YSc2Hf3Ir6 (Immm)

YSc2Hf3Ir6 was derived from ScHfIr2 (I4/mmm) by replacing 33.3% of the Sc by Y in an ordered pattern.

Method
The geometry is from r2SCAN (500 eV cutoff) under symmetry constraints. Values from the hybrid HSE06, PBEsol and the machine-learned potential MACE-MPA-0 follow a separate relaxation.

Computing times, on virtual CPUs of a shared AMD EPYC server
Method | k-points | One run
r2SCAN | 7×7×7 | 2.3 min on 1 CPU
PBEsol | 7×7×7 | 88 s on 1 CPU
r2SCAN+SOC | 7×7×7 | 1.7 min on 4 CPUs
HSE12s | 7×7×7 | 65 s on 16 CPUs
HSE06 | 7×7×7 | 57 s on 16 CPUs
MACE-MPA-0 | n/a | under 1 s on 1 CPU
One run is the wall time to compute the 12-atom cell from scratch, at fixed geometry with those k-points, plus any analysis of its bands, orbitals and charges, which differs between methods.

HSE06 tends to make a metal's bands too wide and its moments too large, so a GGA is often nearer to measurement. The density of states is a broadened average over interpolated bands, and can be 20% or more from the value at the Fermi level itself. A review of the runs doubts the bulk modulus and shear modulus from MACE-MPA-0, as this method may have relaxed the cell to another structure than the given one.

Structure
The crystal is orthorhombic (Immm). Its primitive cell in fractional coordinates:
a, b, c = 4.468, 7.015, 7.883 Å; α, β, γ = 116.42°, 106.46°, 90°
Y 0 0 0
Sc 0.3314 0.3314 0.6627
Sc 0.6686 0.6686 0.3373
Hf 0 0.5 0
Hf 0.3319 0.8319 0.6639
Hf 0.6681 0.1681 0.3361
Ir 0.5 0.2641 0
Ir 0.8308 0.5735 0.6616
Ir 0.1692 0.9119 0.3384
Ir 0.8308 0.0881 0.6616
Ir 0.1692 0.4265 0.3384
Ir 0.5 0.7359 0

Properties
Property | r2SCAN | HSE06 | PBEsol | MACE-MPA-0
Formation energy (eV/atom) | −0.996 | −1.069 | −0.881 | −0.918
Volume per atom (Å³) | 17.49 | 17.45 | 17.12 | 17.84
Bulk modulus (GPa) | 190 | n/a | 192 | 162
Density of states within 0.4 eV of E_F (states/eV per atom) | 0.53 | 0.34 | 0.59 | n/a
Shear modulus (GPa) | 69 | n/a | 61 | 32
Debye temperature from elasticity (K) | 278 | n/a | 262 | 190

It has no band gap in r2SCAN, and the states at the Fermi level are mainly Ir d and Hf d. It has none in HSE12s or HSE06 either.

Stability
At 0 K, PBEsol finds no imaginary vibration at the zone centre. Its r2SCAN energy of mixing from ScHfIr2 and YHfIr2 in the I4/mmm structure is +5 meV/atom.